Relaxed structures: CrCo4Ga3

One point defect at a time was put into CrCo4Ga3: Co-on-Cr antisite; Co vacancy (8-fold site). The perfect cell has 32 atoms. Its lattice was held, and the atoms relaxed.

CrCo4Ga3 (P4/mmm), spin-polarized, relaxed in r2SCAN:
{"group": "P4/mmm", "cell": {"a": 2.842, "c": 11.473}, "sites": [["Co", "2h", 0.5, 0.5, 0.1226], ["Co", "2h", 0.5, 0.5, 0.3759], ["Cr", "1a", 0, 0, 0], ["Ga", "1b", 0, 0, 0.5], ["Ga", "2g", 0, 0, 0.2467]]}

CrCo4Ga3 (P4/mmm), spin-polarized, relaxed in r2SCAN+rVV10:
{"group": "P4/mmm", "cell": {"a": 2.833, "c": 11.437}, "sites": [["Co", "2h", 0.5, 0.5, 0.1225], ["Co", "2h", 0.5, 0.5, 0.3759], ["Cr", "1a", 0, 0, 0], ["Ga", "1b", 0, 0, 0.5], ["Ga", "2g", 0, 0, 0.2468]]}

A neutral Co-on-Cr antisite in CrCo4Ga3 (P4/mmm), 32-atom cell, spin-polarized, relaxed in r2SCAN:
{"group": "I4/mmm", "cell": {"a": 5.684, "c": 22.945}, "sites": [["Co", "2a", 0, 0, 0], ["Co", "16m", 0.2465, 0.2465, 0.0609], ["Co", "16m", 0.2491, 0.2491, 0.3121], ["Cr", "2b", 0, 0, 0.5], ["Cr", "4c", 0, 0.5, 0], ["Ga", "4d", 0, 0.5, 0.25], ["Ga", "4e", 0, 0, 0.1255], ["Ga", "4e", 0, 0, 0.25], ["Ga", "4e", 0, 0, 0.3778], ["Ga", "8g", 0, 0.5, 0.1235]]}

A neutral Co-on-Cr antisite in CrCo4Ga3 (P4/mmm), 32-atom cell, spin-polarized, relaxed in PBEsol:
{"group": "I4/mmm", "cell": {"a": 5.68, "c": 22.588}, "sites": [["Co", "2a", 0, 0, 0], ["Co", "16m", 0.2493, 0.2493, 0.0597], ["Co", "16m", 0.25, 0.25, 0.187], ["Cr", "2b", 0, 0, 0.5], ["Cr", "4c", 0, 0.5, 0], ["Ga", "4d", 0, 0.5, 0.25], ["Ga", "4e", 0, 0, 0.1231], ["Ga", "4e", 0, 0, 0.2501], ["Ga", "4e", 0, 0, 0.3778], ["Ga", "8g", 0, 0.5, 0.1229]]}

A neutral Co-on-Cr antisite in CrCo4Ga3 (P4/mmm), 32-atom cell, spin-polarized, relaxed in r2SCAN+rVV10:
{"group": "I4/mmm", "cell": {"a": 5.666, "c": 22.874}, "sites": [["Co", "2a", 0, 0, 0], ["Co", "16m", 0.2465, 0.2465, 0.0608], ["Co", "16m", 0.2491, 0.2491, 0.3122], ["Cr", "2b", 0, 0, 0.5], ["Cr", "4c", 0, 0.5, 0], ["Ga", "4d", 0, 0.5, 0.25], ["Ga", "4e", 0, 0, 0.1254], ["Ga", "4e", 0, 0, 0.2499], ["Ga", "4e", 0, 0, 0.3779], ["Ga", "8g", 0, 0.5, 0.1235]]}

A neutral Co vacancy (8-fold site) in CrCo4Ga3 (P4/mmm), 32-atom cell, spin-polarized, relaxed in r2SCAN (doubtful):
{"group": "I4mm", "cell": {"a": 5.684, "c": 22.945}, "sites": [["Co", "2a", 0, 0, 0.0622], ["Co", "2a", 0, 0, 0.1888], ["Co", "2a", 0, 0, 0.3098], ["Co", "2a", 0, 0, 0.5629], ["Co", "2a", 0, 0, 0.6896], ["Co", "2a", 0, 0, 0.8113], ["Co", "2a", 0, 0, 0.9385], ["Co", "4b", 0, 0.5, 0.0605], ["Co", "4b", 0, 0.5, 0.1888], ["Co", "4b", 0, 0.5, 0.3126], ["Co", "4b", 0, 0.5, 0.4377], ["Cr", "8c", 0.2493, 0.2493, 0.7506], ["Ga", "8c", 0.2457, 0.2457, 0.4988], ["Ga", "8c", 0.2477, 0.2477, 0.3746], ["Ga", "8c", 0.2498, 0.2498, 0.6262]]}

A neutral Co vacancy (8-fold site) in CrCo4Ga3 (P4/mmm), 32-atom cell, spin-polarized, relaxed in PBEsol:
{"group": "I4mm", "cell": {"a": 5.68, "c": 22.588}, "sites": [["Co", "2a", 0, 0, 0.0619], ["Co", "2a", 0, 0, 0.1906], ["Co", "2a", 0, 0, 0.3075], ["Co", "2a", 0, 0, 0.5649], ["Co", "2a", 0, 0, 0.6902], ["Co", "2a", 0, 0, 0.8108], ["Co", "2a", 0, 0, 0.9372], ["Co", "4b", 0, 0.5, 0.0609], ["Co", "4b", 0, 0.5, 0.1903], ["Co", "4b", 0, 0.5, 0.3118], ["Co", "4b", 0, 0.5, 0.437], ["Cr", "8c", 0.2483, 0.2483, 0.7504], ["Ga", "8c", 0.2445, 0.2445, 0.4985], ["Ga", "8c", 0.2449, 0.2449, 0.3744], ["Ga", "8c", 0.2484, 0.2484, 0.1266]]}

A neutral Co vacancy (8-fold site) in CrCo4Ga3 (P4/mmm), 32-atom cell, spin-polarized, relaxed in r2SCAN+rVV10 (doubtful):
{"group": "I4mm", "cell": {"a": 5.666, "c": 22.874}, "sites": [["Co", "2a", 0, 0, 0.062], ["Co", "2a", 0, 0, 0.1888], ["Co", "2a", 0, 0, 0.3096], ["Co", "2a", 0, 0, 0.563], ["Co", "2a", 0, 0, 0.6895], ["Co", "2a", 0, 0, 0.8115], ["Co", "2a", 0, 0, 0.9384], ["Co", "4b", 0, 0.5, 0.0605], ["Co", "4b", 0, 0.5, 0.1889], ["Co", "4b", 0, 0.5, 0.3126], ["Co", "4b", 0, 0.5, 0.4377], ["Cr", "8c", 0.2492, 0.2492, 0.7506], ["Ga", "8c", 0.2454, 0.2454, 0.4987], ["Ga", "8c", 0.2472, 0.2472, 0.3747], ["Ga", "8c", 0.2499, 0.2499, 0.1261]]}
